Relaxed structures: HfVSe4

In HfVSe4, every V atom was replaced by Zr, Mo or Sn. Each began in the structure of HfVSe4, and the atoms and the lattice relaxed within its symmetry.

HfVSe4 (P4/mmm), spin-polarized, unstable to distortion according to a learned potential, relaxed in PBE+rVV10L (VASP):
{"group": "P4/mmm", "cell": {"a": 4.519, "c": 6.363}, "sites": [["Hf", "1d", 0.5, 0.5, 0.5], ["Se", "4i", 0, 0.5, 0.2418], ["V", "1a", 0, 0, 0]]}

HfZrSe4 (P4/mmm), unstable to distortion according to a learned potential, relaxed in PBE (GPAW):
{"group": "P4/mmm", "cell": {"a": 4.65, "c": 6.575}, "sites": [["Hf", "1d", 0.5, 0.5, 0.5], ["Se", "4i", 0, 0.5, 0.2519], ["Zr", "1a", 0, 0, 0]]}

HfZrSe4 (P4/mmm), unstable to distortion according to a learned potential, relaxed in PBE+rVV10L (VASP):
{"group": "P4/mmm", "cell": {"a": 4.632, "c": 6.554}, "sites": [["Hf", "1d", 0.5, 0.5, 0.5], ["Se", "4i", 0, 0.5, 0.2524], ["Zr", "1a", 0, 0, 0]]}

HfMoSe4 (P4/mmm), spin-polarized, unstable to distortion according to a learned potential, relaxed in PBE (GPAW):
{"group": "P4/mmm", "cell": {"a": 4.544, "c": 6.441}, "sites": [["Hf", "1d", 0.5, 0.5, 0.5], ["Mo", "1a", 0, 0, 0], ["Se", "4i", 0, 0.5, 0.2427]]}

HfMoSe4 (P4/mmm), spin-polarized, unstable to distortion according to a learned potential, relaxed in PBE+rVV10L (VASP):
{"group": "P4/mmm", "cell": {"a": 4.518, "c": 6.413}, "sites": [["Hf", "1d", 0.5, 0.5, 0.5], ["Mo", "1a", 0, 0, 0], ["Se", "4i", 0, 0.5, 0.2422]]}

HfSnSe4 (P4/mmm), unstable to distortion according to a learned potential, relaxed in PBE (GPAW):
{"group": "P4/mmm", "cell": {"a": 4.64, "c": 7.02}, "sites": [["Hf", "1d", 0.5, 0.5, 0.5], ["Se", "4i", 0, 0.5, 0.2736], ["Sn", "1a", 0, 0, 0]]}

HfSnSe4 (P4/mmm), unstable to distortion according to a learned potential, relaxed in PBE+rVV10L (VASP):
{"group": "P4/mmm", "cell": {"a": 4.619, "c": 6.966}, "sites": [["Hf", "1d", 0.5, 0.5, 0.5], ["Se", "4i", 0, 0.5, 0.2725], ["Sn", "1a", 0, 0, 0]]}

HfSnSe4 (P4/mmm), held on the lattice of HfVSe4, relaxed in PBE (GPAW):
{"group": "P4/mmm", "cell": {"a": 4.539, "c": 6.392}, "sites": [["Hf", "1d", 0.5, 0.5, 0.5], ["Se", "4i", 0, 0.5, 0.265], ["Sn", "1a", 0, 0, 0]]}

HfSnSe4 (P4/mmm), held on the lattice of HfVSe4, relaxed in PBE+rVV10L (VASP):
{"group": "P4/mmm", "cell": {"a": 4.519, "c": 6.362}, "sites": [["Hf", "1d", 0.5, 0.5, 0.5], ["Se", "4i", 0, 0.5, 0.2647], ["Sn", "1a", 0, 0, 0]]}
